Tetragonal Cs2SiCl5F from first principles

Cs2SiCl5F was derived from Cs2GeF6 (Fm-3m) by replacing Ge by Si, then replacing 83.3% of the F by Cl in an ordered pattern.

Method
We optimised the atoms and lattice with plane-wave r2SCAN in VASP, keeping the symmetry. We then ran the hybrid HSE06@PBE (GPAW) on the result. For comparison we relaxed it with PBEsol (GPAW).

Computing times, on virtual CPUs of a shared Intel Xeon server
Method | k-points | One run
r2SCAN (VASP) | 6×6×6 | not given
PBEsol (GPAW) | 6×6×6 | 4 min on 2 CPUs
r2SCAN+rVV10 (VASP) | 6×6×6 | not given
HSE06@PBE (GPAW) | 3×3×3 | 82 s on 4 CPUs
One run is the wall time to compute the 9-atom cell from scratch, at fixed geometry with those k-points, plus any analysis of its bands, orbitals and charges, which differs between methods.

Structure
The crystal is tetragonal (I4mm). Its primitive cell in fractional coordinates:
a, b, c = 7.191, 7.187, 7.191 Å; α, β, γ = 60.02°, 59.96°, 60.02°
Cl 0.786 0.7731 0.2269
Cl 0.7877 0.2123 0.7877
Cl 0.2269 0.214 0.786
Cl 0.2269 0.7731 0.786
Cl 0.786 0.214 0.2269
F 0.1701 0.8299 0.1701
Si 0.0071 0.9929 0.0071
Cs 0.7547 0.7453 0.7547
Cs 0.2547 0.2453 0.2547

Si has 5 Cl at 2.23 to 2.24 and 1 F at 1.66 Å.

Properties
Property | r2SCAN | HSE06@PBE | PBEsol
Band gap (eV) | 4.32 | 5.17 | 3.69
Formation energy (eV/atom) | −2.060 | n/a | −1.909
Volume per atom (Å³) | 29.19 | n/a | 28.24
Harmonic-mean electron mass (m_e) | 0.682 | n/a | 0.664

In r2SCAN the gap is direct; the valence edge is mainly Cl p; the conduction edge is mainly Si s and Cl p. Local-orbital LDA in the program CP2K disagrees on the volume per atom, giving 25.89 Å³.

Stability
At 0 K, the machine-learned potential SevenNet-l3i5 finds a vibration that is very soft or unstable. Its r2SCAN energy of mixing from Cs2SiF6 and Cs2SiCl6 in the Fm-3m structure is +6 meV/atom.